Relaxed structures: CdGa2Se2Te2

The amount of Pb in CdGa2Se2Te2 was varied, by putting it in place of one Ga atom (site 1 of 2) in cells of 35 and 14 atoms. In each cell the atoms and the lattice relaxed.

CdGa2Se2Te2 (P1), relaxed in r2SCANh (our DFT code):
7
Lattice="5.9852 -0.0031 -0.0017 -0.0168 6.0515 -0.0088 -2.9057 -2.8698 5.6755" pbc="T T T"
Cd -0.006 -0.001 0.012
Se 1.638 4.573 1.479
Te 4.368 1.695 1.587
Ga 0.159 3.187 2.822
Te -1.375 -1.149 4.068
Se 1.49 1.643 4.151
Ga 0.082 0.351 5.648

Pb substituting for Ga (site 1 of 2) in CdGa2Se2Te2 (P1), 10% Pb, spin-polarized, relaxed in r2SCAN (our DFT code):
35
Lattice="2.8857 8.934 -5.844 8.8967 -3.1631 -5.7879 -9.0573 2.8907 -5.8161" pbc="T T T"
Ga 2.927 5.859 -14.567
Se 4.32 4.284 -13.309
Te 1.421 7.611 -13.302
Se -1.731 10.269 -13.152
Ga 2.896 3.029 -11.788
Cd -0.209 5.839 -11.824
Ga -3.174 8.985 -11.668
Cd 5.789 5.783 -11.626
Se 1.653 4.566 -10.411
Te -1.933 1.27 -10.155
Se -4.523 10.387 -10.198
Te -1.786 7.421 -10.082
Te 4.109 1.482 -10.022
Se 7.407 4.351 -10.03
Te 4.206 7.348 -9.877
Pb 0.125 2.898 -8.724
Ga 5.904 2.918 -8.729
Ga -0.061 8.911 -8.749
Te 4.357 -1.443 -7.512
Te -7.491 4.618 -7.51
Se 7.245 1.343 -7.422
Te 4.367 4.573 -7.375
Se 1.244 7.348 -7.392
Te -1.739 4.744 -7.304
Se 1.561 1.12 -7.044
Ga 5.846 0.027 -5.905
Cd 2.879 8.913 -5.948
Ga -0.156 6.155 -5.776
Ga -0.027 -0.032 -5.663
Cd -3.108 2.861 -5.695
Cd 2.947 2.872 -5.605
Se 4.637 1.34 -4.228
Se -1.431 1.367 -4.226
Te 1.269 4.637 -4.157
Ga 3.123 -0.034 -2.887

Pb substituting for Ga (site 1 of 2) in CdGa2Se2Te2 (P1), 10% Pb, spin-polarized, relaxed in PBEsol (our DFT code):
35
Lattice="2.8402 8.7876 -5.8108 8.7455 -3.1034 -5.7483 -8.8977 2.8449 -5.7724" pbc="T T T"
Ga 2.884 5.758 -14.468
Se 4.302 4.179 -13.236
Te 1.349 7.511 -13.244
Se -1.65 10.072 -13.099
Ga 2.856 2.984 -11.689
Cd -0.19 5.742 -11.719
Cd 5.699 5.695 -11.552
Ga -3.111 8.845 -11.591
Se 1.678 4.555 -10.289
Se -4.409 10.264 -10.098
Te -1.946 1.203 -10.037
Te -1.778 7.265 -9.984
Te 4.017 1.415 -9.92
Se -4.314 4.223 -9.945
Se 7.325 4.339 -9.943
Te 4.098 7.189 -9.8
Pb 0.115 2.865 -8.665
Ga 5.824 2.874 -8.672
Ga -0.047 8.78 -8.692
Te 4.238 -1.374 -7.479
Te -7.413 4.574 -7.467
Se 7.184 1.29 -7.39
Te 4.254 4.528 -7.359
Se 1.284 7.199 -7.378
Te -1.767 4.715 -7.291
Se 1.582 1.06 -7.058
Ga 5.753 0.037 -5.854
Cd 2.828 8.769 -5.894
Ga -0.143 6.059 -5.75
Cd -3.05 2.82 -5.672
Ga -0.028 -0.025 -5.641
Cd 2.894 2.817 -5.598
Se -1.371 1.405 -4.183
Te 1.216 4.506 -4.117
Ga 3.061 -0.026 -2.871

Pb substituting for Ga (site 1 of 2) in CdGa2Se2Te2 (P1), 10% Pb, spin-polarized, relaxed in r2SCANh (our DFT code):
35
Lattice="2.8805 8.9155 -5.8311 8.8808 -3.1587 -5.7782 -9.0403 2.8842 -5.8038" pbc="T T T"
Ga 2.923 5.844 -14.537
Se 4.307 4.276 -13.277
Te 1.423 7.59 -13.272
Se -1.733 10.251 -13.121
Ga 2.89 3.018 -11.763
Cd -0.209 5.825 -11.798
Cd 5.78 5.769 -11.603
Ga -3.169 8.964 -11.645
Se 1.647 4.549 -10.389
Se -4.517 10.359 -10.18
Te -1.925 1.269 -10.135
Te -1.779 7.408 -10.063
Te 4.105 1.478 -10.005
Se 7.392 4.333 -10.014
Te 4.202 7.337 -9.861
Pb 0.121 2.893 -8.706
Ga 5.893 2.909 -8.713
Ga -0.06 8.893 -8.731
Te 4.356 -1.444 -7.496
Te -7.473 4.606 -7.492
Se 7.228 1.342 -7.402
Te 4.363 4.561 -7.361
Se 1.239 7.338 -7.371
Te -1.733 4.733 -7.29
Se 1.554 1.122 -7.033
Ga 5.836 0.024 -5.893
Cd 2.875 8.896 -5.935
Ga -0.156 6.14 -5.764
Ga -0.027 -0.033 -5.655
Cd -3.102 2.855 -5.684
Cd 2.942 2.867 -5.596
Se 4.625 1.333 -4.225
Se -1.43 1.358 -4.222
Te 1.27 4.63 -4.151
Ga 3.118 -0.034 -2.882

Pb substituting for Ga (site 1 of 2) in CdGa2Se2Te2 (P1), 10% Pb, spin-polarized, relaxed in HSE06 (VASP):
35
Lattice="2.8835 8.9162 -5.8262 8.8936 -3.1718 -5.7913 -9.0535 2.8796 -5.8081" pbc="T T T"
Ga 2.927 5.822 -14.549
Se 4.319 4.257 -13.283
Te 1.424 7.576 -13.287
Se -1.733 10.244 -13.126
Ga 2.894 2.996 -11.769
Cd -0.206 5.819 -11.791
Cd 5.788 5.765 -11.61
Ga -3.172 8.954 -11.648
Se 1.649 4.524 -10.383
Se -4.521 10.353 -10.179
Te -1.938 1.243 -10.135
Te -1.787 7.398 -10.053
Te 4.115 1.457 -10.006
Se 7.41 4.323 -10.026
Te 4.2 7.323 -9.861
Pb 0.099 2.882 -8.715
Ga 5.908 2.899 -8.72
Ga -0.063 8.893 -8.73
Te 4.359 -1.448 -7.517
Te -7.485 4.604 -7.502
Se 7.248 1.334 -7.404
Te 4.374 4.563 -7.377
Se 1.246 7.34 -7.37
Te -1.739 4.74 -7.303
Se 1.552 1.121 -7.059
Ga 5.845 0.01 -5.901
Cd 2.878 8.905 -5.923
Ga -0.151 6.134 -5.765
Ga -0.026 -0.042 -5.671
Cd -3.107 2.859 -5.693
Cd 2.944 2.867 -5.614
Se 4.628 1.326 -4.234
Se -1.431 1.354 -4.234
Te 1.271 4.618 -4.144
Ga 3.117 -0.041 -2.888

Pb substituting for Ga (site 1 of 2) in CdGa2Se2Te2 (P1), 25% Pb, relaxed in r2SCAN (our DFT code):
14
Lattice="3.0695 -2.8853 5.9848 -2.9146 3.0802 5.922 -6.008 -6.0166 0.0713" pbc="T T T"
Pb -5.721 -2.96 2.928
Te -1.449 -1.167 4.278
Se -4.374 -4.677 4.738
Ga 0.123 -5.542 5.945
Cd -2.904 -2.875 6.026
Ga 0.02 0.154 6.017
Se -7.328 -4.421 7.547
Se -0.97 -4.003 7.473
Te 1.194 -1.559 7.603
Te -4.587 -1.189 7.566
Ga -2.794 0.239 8.893
Se -1.411 -1.313 10.215
Te -4.418 -3.944 10.408
Cd 0.138 0.171 11.854

Pb substituting for Ga (site 1 of 2) in CdGa2Se2Te2 (P1), 25% Pb, relaxed in PBEsol (our DFT code):
14
Lattice="3.0096 -2.848 5.9081 -2.8649 3.0453 5.8521 -5.9003 -5.9462 0.0718" pbc="T T T"
Pb -5.664 -2.889 2.914
Te -1.45 -1.138 4.194
Se -4.229 -4.653 4.601
Ga 0.1 -5.474 5.885
Cd -2.857 -2.844 5.937
Ga -5.849 -5.795 5.993
Se -0.953 -3.917 7.427
Se -7.148 -4.334 7.469
Te 1.144 -1.576 7.546
Te -4.538 -1.222 7.498
Ga -2.73 0.225 8.777
Se -1.342 -1.334 10.084
Te -4.444 -3.827 10.268
Cd 0.133 0.172 11.728

Pb substituting for Ga (site 1 of 2) in CdGa2Se2Te2 (P1), 25% Pb, relaxed in HSE06 (VASP):
14
Lattice="3.072 -2.8636 5.9795 -2.9215 3.1003 5.94 -6.0038 -6.0013 0.0521" pbc="T T T"
Pb -5.786 -2.916 2.919
Te -1.427 -1.158 4.255
Se -4.393 -4.612 4.692
Ga 0.137 -5.516 5.956
Cd -2.895 -2.845 6.004
Ga 0.027 0.168 6
Se -7.313 -4.398 7.524
Se -0.968 -3.976 7.482
Te 1.164 -1.557 7.611
Te -4.566 -1.171 7.575
Ga -2.78 0.26 8.9
Se -1.402 -1.272 10.244
Te -4.426 -3.87 10.434
Cd 0.133 0.222 11.89
